InGaB2N3Sb (Cm)

InGaB2N3Sb was modelled from In2B2As3Sb (Cm; itself made from InAs by substitution) by replacing 50% of the In by Ga in an ordered pattern, then replacing As by N.

Method
r2SCAN: meta-GGA DFT (our DFT code), gave the structure
PBEsol: plane-wave DFT (our DFT code), relaxed for itself
MACE-MPA-0: machine-learned potential, relaxed for itself
HSE06: hybrid DFT (our DFT code), relaxed for itself

Computing times, on virtual CPUs of a shared AMD EPYC server
Method | k-points | One run
r2SCAN (our DFT code) | 12×12×7 | 4.9 min on 1 CPU
PBEsol (our DFT code) | 12×12×7 | 2.6 min on 1 CPU
r2SCAN+SOC (our DFT code) | 12×12×7 | 4.8 min on 4 CPUs
HSEsol (our DFT code) | 11×11×7 | 94 s on 12 CPUs
HSE06 (our DFT code) | 11×11×7 | 1.8 min on 12 CPUs
MACE-MPA-0 | n/a | under 1 s on 1 CPU
One run is the wall time to compute the 8-atom cell from scratch, at fixed geometry with those k-points, plus any analysis of its bands, orbitals and charges, which differs between methods.

An atom moved by 1.7 Å as the cell relaxed, so its bonds may not be those that it was built with. The cell's proportions changed by 68% as it relaxed. A machine-learned potential finds that this structure, once disturbed, distorts and gains at least 86 meV per atom. HSE06 tends to make a metal's bands too wide and its moments too large, so a GGA is often nearer to measurement. The density of states is a broadened average over interpolated bands, and can be 20% or more from the value at the Fermi level itself.

Structure
Monoclinic, Cm (No. 8), with a = 14.508 Å, b = 2.684 Å, c = 7.189 Å, β = 112.0°
B 2a (0.4352, 0, 0.202), 2a (0.8987, 0, 0.881)
N 2a (0.9225, 0, 0.097), 2a (0.4638, 0, 0.417), 2a (0.3888, 0, 0.782)
Ga 2a (0.3580, 0, 0.503)
In 2a (0.0994, 0, 0.602)
Sb 2a (0.6836, 0, 0.265)

Properties
Property | r2SCAN | PBEsol | MACE-MPA-0 | HSE06
Formation energy (eV/atom) | −0.357 | −0.324 | −0.352 | −0.265
Volume per atom (Å³) | 16.22 | 15.87 | 16.88 | 16.60
Density of states at E_F (states/eV per atom) | 0.16 | 0.16 | n/a | n/a
Highest phonon at Γ (cm⁻¹) | 1283 | 1267 | 1002 | n/a

It has no band gap in r2SCAN. r2SCAN-L in the program VASP has no result, as it failed a test of convergence.

Stability
At 0 K, r2SCAN finds no imaginary vibration at the zone centre, though PBEsol finds almost no stiffness against one strain.